Relaxed structures: Mg2Pt5Sb

One point defect at a time was put into Mg2Pt5Sb: Mg vacancy; Sb vacancy; Mg-on-Sb antisite. The perfect cell has 32 atoms. Its lattice was held, and the atoms relaxed.

A neutral Mg vacancy in Mg2Pt5Sb (Pbam), 32-atom cell, relaxed in r2SCAN:
31
Lattice="-5.6523 0 -4.05 5.6523 0 -4.05 0 -11.1339 0" pbc="T T T"
Pt -0.013 -11.118 -6.096
Pt 2.575 -8.404 -6.093
Pt -0.218 -8.331 -6.124
Pt -2.826 -5.578 -6.07
Sb -0.003 -5.586 -6.095
Pt 0.249 -2.833 -6.08
Pt -2.574 -2.713 -6.067
Sb -2.908 -11.066 -6.01
Pt 4.114 -9.875 -4.05
Pt -1.542 -9.836 -4.05
Mg 1.113 -9.55 -4.05
Mg -1.689 -7.166 -4.05
Mg 3.897 -7.187 -4.05
Pt -4.396 -6.927 -4.05
Pt 1.235 -6.844 -4.05
Pt -1.231 -4.283 -4.05
Pt 4.398 -4.271 -4.05
Mg -3.911 -4.012 -4.05
Mg 1.726 -3.978 -4.05
Mg -1.074 -1.539 -4.05
Mg 4.518 -1.538 -4.05
Pt -4.096 -1.317 -4.05
Pt 1.606 -1.256 -4.05
Sb -2.908 -11.066 -2.091
Pt -0.013 -11.118 -2.004
Pt 2.575 -8.404 -2.007
Pt -0.218 -8.331 -1.976
Pt -2.826 -5.578 -2.03
Sb -0.003 -5.586 -2.005
Pt 0.249 -2.833 -2.02
Pt -2.574 -2.713 -2.033

A neutral Mg vacancy in Mg2Pt5Sb (Pbam), 32-atom cell, relaxed in PBEsol:
31
Lattice="-5.6228 0 -4.0322 5.6228 0 -4.0322 0 -11.0972 0" pbc="T T T"
Pt -0.014 -11.082 -6.071
Pt 2.571 -8.368 -6.069
Pt -0.207 -8.315 -6.098
Sb 0 -5.569 -6.069
Pt 0.239 -2.814 -6.053
Sb -2.892 -11.028 -5.977
Pt -2.81 -5.56 -6.044
Pt -2.57 -2.715 -6.04
Pt -1.524 -9.791 -4.032
Pt 4.096 -9.833 -4.032
Mg 1.129 -9.531 -4.032
Mg -1.664 -7.129 -4.032
Mg 3.898 -7.15 -4.032
Pt -4.369 -6.921 -4.032
Pt 1.236 -6.834 -4.032
Pt -1.229 -4.26 -4.032
Pt 4.372 -4.247 -4.032
Mg -3.91 -4.011 -4.032
Mg 1.7 -3.976 -4.032
Mg -1.088 -1.525 -4.032
Mg 4.474 -1.523 -4.032
Pt -4.082 -1.321 -4.032
Pt 1.592 -1.259 -4.032
Sb -2.892 -11.028 -2.087
Pt -0.014 -11.082 -1.993
Pt 2.571 -8.368 -1.995
Pt -0.207 -8.315 -1.966
Pt -2.81 -5.56 -2.021
Sb 0 -5.569 -1.995
Pt 0.239 -2.814 -2.012
Pt -2.57 -2.715 -2.025

A neutral Sb vacancy in Mg2Pt5Sb (Pbam), 32-atom cell, relaxed in r2SCAN:
{"group": "C2/m", "cell": {"a": 11.305, "b": 8.1, "c": 11.134, "beta": 90.0}, "sites": [["Mg", "8j", 0.0976, 0.2508, 0.1438], ["Mg", "8j", 0.1438, 0.2326, 0.6309], ["Pt", "2a", 0, 0, 0], ["Pt", "2b", 0, 0.5, 0], ["Pt", "4i", 0.0159, 0, 0.7453], ["Pt", "4i", 0.0221, 0.5, 0.7439], ["Pt", "4i", 0.2304, 0, 0.2489], ["Pt", "4i", 0.2304, 0.5, 0.2479], ["Pt", "4i", 0.2462, 0.5, 0.5056], ["Pt", "8j", 0.1102, 0.2427, 0.3853], ["Pt", "8j", 0.1405, 0.2508, 0.8822], ["Sb", "2d", 0, 0.5, 0.5], ["Sb", "4i", 0.2487, 0, 0.9996]]}

A neutral Sb vacancy in Mg2Pt5Sb (Pbam), 32-atom cell, relaxed in PBEsol:
{"group": "C2/m", "cell": {"a": 11.246, "b": 8.064, "c": 11.097, "beta": 90.0}, "sites": [["Mg", "8j", 0.0995, 0.2508, 0.1424], ["Mg", "8j", 0.142, 0.2327, 0.6302], ["Pt", "2a", 0, 0, 0], ["Pt", "2b", 0, 0.5, 0], ["Pt", "4i", 0.0148, 0, 0.7463], ["Pt", "4i", 0.0211, 0.5, 0.7447], ["Pt", "4i", 0.2312, 0.5, 0.2488], ["Pt", "4i", 0.2316, 0, 0.2493], ["Pt", "4i", 0.2462, 0.5, 0.5057], ["Pt", "8j", 0.1115, 0.243, 0.3841], ["Pt", "8j", 0.1398, 0.2506, 0.8813], ["Sb", "2d", 0, 0.5, 0.5], ["Sb", "4i", 0.2489, 0, 0.9996]]}

A neutral Mg-on-Sb antisite in Mg2Pt5Sb (Pbam), 32-atom cell, relaxed in r2SCAN:
{"group": "C2/m", "cell": {"a": 11.305, "b": 8.1, "c": 11.134, "beta": 90.0}, "sites": [["Mg", "2c", 0, 0, 0.5], ["Mg", "8j", 0.0967, 0.2502, 0.1432], ["Mg", "8j", 0.1506, 0.245, 0.637], ["Pt", "2a", 0, 0, 0], ["Pt", "2b", 0, 0.5, 0], ["Pt", "4i", 0.0208, 0, 0.7442], ["Pt", "4i", 0.0227, 0.5, 0.745], ["Pt", "4i", 0.227, 0, 0.248], ["Pt", "4i", 0.2297, 0.5, 0.2451], ["Pt", "4i", 0.2484, 0, 0.499], ["Pt", "8j", 0.1093, 0.2493, 0.3851], ["Pt", "8j", 0.1401, 0.2511, 0.8838], ["Sb", "2d", 0, 0.5, 0.5], ["Sb", "4i", 0.2489, 0, 0.0002]]}

A neutral Mg-on-Sb antisite in Mg2Pt5Sb (Pbam), 32-atom cell, relaxed in PBEsol:
{"group": "C2/m", "cell": {"a": 11.246, "b": 8.064, "c": 11.097, "beta": 90.0}, "sites": [["Mg", "2c", 0, 0, 0.5], ["Mg", "8j", 0.0984, 0.2503, 0.1419], ["Mg", "8j", 0.149, 0.2451, 0.6362], ["Pt", "2a", 0, 0, 0], ["Pt", "2b", 0, 0.5, 0], ["Pt", "4i", 0.0199, 0, 0.7454], ["Pt", "4i", 0.0219, 0.5, 0.7458], ["Pt", "4i", 0.2279, 0, 0.2485], ["Pt", "4i", 0.2303, 0.5, 0.2461], ["Pt", "4i", 0.2488, 0, 0.4987], ["Pt", "8j", 0.1101, 0.2494, 0.3839], ["Pt", "8j", 0.1397, 0.2509, 0.883], ["Sb", "2d", 0, 0.5, 0.5], ["Sb", "4i", 0.2491, 0, 0.0001]]}
